Relaxed structures: YGaAl2O6

In YGaAl2O6, a fraction x of the Y atoms was replaced by In. Every composition used one cell of 20 atoms with 2 of these sites, and the atoms and the lattice relaxed.

InGaAl2O6 (R32), relaxed in PBE (VASP):
{"group": "R32", "cell": {"a": 5.095, "c": 27.231}, "sites": [["Al", "6c", 0, 0, 0.0527], ["Al", "6c", 0, 0, 0.4492], ["Ga", "6c", 0, 0, 0.1947], ["In", "6c", 0, 0, 0.3011], ["O", "9d", 0, 0.729, 0], ["O", "9e", 0, 0.7079, 0.5], ["O", "18f", 0.0022, 0.3307, 0.7529]]}
